Relaxed structures: Ti3Sn

In Ti3Sn, one Ti atom in 24 was replaced by Mg, Pb or Bi. All runs used one cell of 32 atoms, in which the atoms and the lattice relaxed.

Ti3Sn (Pm-3m), relaxed in HSE12:
{"group": "Pm-3m", "cell": {"a": 4.142}, "sites": [["Sn", "1a", 0, 0, 0], ["Ti", "3c", 0, 0.5, 0.5]]}

Mg substituting for Ti in Ti3Sn (Pm-3m), 1 in 24, relaxed in r2SCAN:
{"group": "P4/mmm", "cell": {"a": 8.313, "c": 8.345}, "sites": [["Mg", "1a", 0, 0, 0], ["Sn", "4j", 0.25, 0.25, 0], ["Sn", "4k", 0.2514, 0.2514, 0.5], ["Ti", "1b", 0, 0, 0.5], ["Ti", "1c", 0.5, 0.5, 0], ["Ti", "1d", 0.5, 0.5, 0.5], ["Ti", "2e", 0, 0.5, 0.5], ["Ti", "2f", 0, 0.5, 0], ["Ti", "8s", 0, 0.2524, 0.2564], ["Ti", "8t", 0.2496, 0.5, 0.2493]]}

Mg substituting for Ti in Ti3Sn (Pm-3m), 1 in 24, relaxed in PBEsol:
{"group": "P4/mmm", "cell": {"a": 8.213, "c": 8.297}, "sites": [["Mg", "1a", 0, 0, 0], ["Sn", "4j", 0.2496, 0.2496, 0], ["Sn", "4k", 0.2517, 0.2517, 0.5], ["Ti", "1b", 0, 0, 0.5], ["Ti", "1c", 0.5, 0.5, 0], ["Ti", "1d", 0.5, 0.5, 0.5], ["Ti", "2e", 0, 0.5, 0.5], ["Ti", "2f", 0, 0.5, 0], ["Ti", "8s", 0, 0.2525, 0.2579], ["Ti", "8t", 0.2497, 0.5, 0.2495]]}

Mg substituting for Ti in Ti3Sn (Pm-3m), 1 in 24, relaxed in HSE06:
{"group": "P4/mmm", "cell": {"a": 8.34, "c": 8.239}, "sites": [["Mg", "1a", 0, 0, 0], ["Sn", "4j", 0.2509, 0.2509, 0], ["Sn", "4k", 0.251, 0.251, 0.5], ["Ti", "1b", 0, 0, 0.5], ["Ti", "1c", 0.5, 0.5, 0], ["Ti", "1d", 0.5, 0.5, 0.5], ["Ti", "2e", 0, 0.5, 0.5], ["Ti", "2f", 0, 0.5, 0], ["Ti", "8s", 0, 0.2528, 0.2547], ["Ti", "8t", 0.2498, 0.5, 0.2493]]}

Mg substituting for Ti in Ti3Sn (Pm-3m), 1 in 24, relaxed in HSE12:
{"group": "P4/mmm", "cell": {"a": 8.349, "c": 8.194}, "sites": [["Mg", "1a", 0, 0, 0], ["Sn", "4j", 0.2515, 0.2515, 0], ["Sn", "4k", 0.2509, 0.2509, 0.5], ["Ti", "1b", 0, 0, 0.5], ["Ti", "1c", 0.5, 0.5, 0], ["Ti", "1d", 0.5, 0.5, 0.5], ["Ti", "2e", 0, 0.5, 0.5], ["Ti", "2f", 0, 0.5, 0], ["Ti", "8s", 0, 0.2529, 0.2541], ["Ti", "8t", 0.2497, 0.5, 0.2498]]}

Pb substituting for Ti in Ti3Sn (Pm-3m), 1 in 24, relaxed in r2SCAN:
{"group": "P4/mmm", "cell": {"a": 8.561, "c": 7.929}, "sites": [["Pb", "1a", 0, 0, 0], ["Sn", "4j", 0.2595, 0.2595, 0], ["Sn", "4k", 0.2487, 0.2487, 0.5], ["Ti", "1b", 0, 0, 0.5], ["Ti", "1c", 0.5, 0.5, 0], ["Ti", "1d", 0.5, 0.5, 0.5], ["Ti", "2e", 0, 0.5, 0.5], ["Ti", "2f", 0, 0.5, 0], ["Ti", "8s", 0, 0.2532, 0.2476], ["Ti", "8t", 0.2495, 0.5, 0.2502]]}

Pb substituting for Ti in Ti3Sn (Pm-3m), 1 in 24, relaxed in PBEsol:
{"group": "P4/mmm", "cell": {"a": 8.533, "c": 7.744}, "sites": [["Pb", "1a", 0, 0, 0], ["Sn", "4j", 0.2597, 0.2597, 0], ["Sn", "4k", 0.2482, 0.2482, 0.5], ["Ti", "1b", 0, 0, 0.5], ["Ti", "1c", 0.5, 0.5, 0], ["Ti", "1d", 0.5, 0.5, 0.5], ["Ti", "2e", 0, 0.5, 0.5], ["Ti", "2f", 0, 0.5, 0], ["Ti", "8s", 0, 0.2541, 0.2478], ["Ti", "8t", 0.2494, 0.5, 0.2519]]}

Pb substituting for Ti in Ti3Sn (Pm-3m), 1 in 24, relaxed in HSE06:
{"group": "P4/mmm", "cell": {"a": 8.495, "c": 7.994}, "sites": [["Pb", "1a", 0, 0, 0], ["Sn", "4j", 0.2587, 0.2587, 0], ["Sn", "4k", 0.2493, 0.2493, 0.5], ["Ti", "1b", 0, 0, 0.5], ["Ti", "1c", 0.5, 0.5, 0], ["Ti", "1d", 0.5, 0.5, 0.5], ["Ti", "2e", 0, 0.5, 0.5], ["Ti", "2f", 0, 0.5, 0], ["Ti", "8s", 0, 0.2528, 0.2483], ["Ti", "8t", 0.2503, 0.5, 0.2484]]}

Pb substituting for Ti in Ti3Sn (Pm-3m), 1 in 24, relaxed in HSE12:
{"group": "P4/mmm", "cell": {"a": 8.464, "c": 8.024}, "sites": [["Pb", "1a", 0, 0, 0], ["Sn", "4j", 0.2585, 0.2585, 0], ["Sn", "4k", 0.2497, 0.2497, 0.5], ["Ti", "1b", 0, 0, 0.5], ["Ti", "1c", 0.5, 0.5, 0], ["Ti", "1d", 0.5, 0.5, 0.5], ["Ti", "2e", 0, 0.5, 0.5], ["Ti", "2f", 0, 0.5, 0], ["Ti", "8s", 0, 0.252, 0.249], ["Ti", "8t", 0.2504, 0.5, 0.248]]}

Bi substituting for Ti in Ti3Sn (Pm-3m), 1 in 24, relaxed in r2SCAN:
{"group": "P4/mmm", "cell": {"a": 8.605, "c": 7.861}, "sites": [["Bi", "1a", 0, 0, 0], ["Sn", "4j", 0.2624, 0.2624, 0], ["Sn", "4k", 0.2477, 0.2477, 0.5], ["Ti", "1b", 0, 0, 0.5], ["Ti", "1c", 0.5, 0.5, 0], ["Ti", "1d", 0.5, 0.5, 0.5], ["Ti", "2e", 0, 0.5, 0.5], ["Ti", "2f", 0, 0.5, 0], ["Ti", "8s", 0, 0.2534, 0.2454], ["Ti", "8t", 0.2492, 0.5, 0.2516]]}

Bi substituting for Ti in Ti3Sn (Pm-3m), 1 in 24, relaxed in PBEsol:
{"group": "P4/mmm", "cell": {"a": 8.583, "c": 7.666}, "sites": [["Bi", "1a", 0, 0, 0], ["Sn", "4j", 0.263, 0.263, 0], ["Sn", "4k", 0.2468, 0.2468, 0.5], ["Ti", "1b", 0, 0, 0.5], ["Ti", "1c", 0.5, 0.5, 0], ["Ti", "1d", 0.5, 0.5, 0.5], ["Ti", "2e", 0, 0.5, 0.5], ["Ti", "2f", 0, 0.5, 0], ["Ti", "8s", 0, 0.2541, 0.2453], ["Ti", "8t", 0.249, 0.5, 0.2543]]}

Bi substituting for Ti in Ti3Sn (Pm-3m), 1 in 24, relaxed in HSE06:
{"group": "P4/mmm", "cell": {"a": 8.535, "c": 7.928}, "sites": [["Bi", "1a", 0, 0, 0], ["Sn", "4j", 0.2612, 0.2612, 0], ["Sn", "4k", 0.2486, 0.2486, 0.5], ["Ti", "1b", 0, 0, 0.5], ["Ti", "1c", 0.5, 0.5, 0], ["Ti", "1d", 0.5, 0.5, 0.5], ["Ti", "2e", 0, 0.5, 0.5], ["Ti", "2f", 0, 0.5, 0], ["Ti", "8s", 0, 0.2529, 0.2463], ["Ti", "8t", 0.2503, 0.5, 0.2489]]}

Bi substituting for Ti in Ti3Sn (Pm-3m), 1 in 24, relaxed in HSE12:
{"group": "P4/mmm", "cell": {"a": 8.503, "c": 7.96}, "sites": [["Bi", "1a", 0, 0, 0], ["Sn", "4j", 0.2608, 0.2608, 0], ["Sn", "4k", 0.249, 0.249, 0.5], ["Ti", "1b", 0, 0, 0.5], ["Ti", "1c", 0.5, 0.5, 0], ["Ti", "1d", 0.5, 0.5, 0.5], ["Ti", "2e", 0, 0.5, 0.5], ["Ti", "2f", 0, 0.5, 0], ["Ti", "8s", 0, 0.252, 0.2468], ["Ti", "8t", 0.2509, 0.5, 0.248]]}
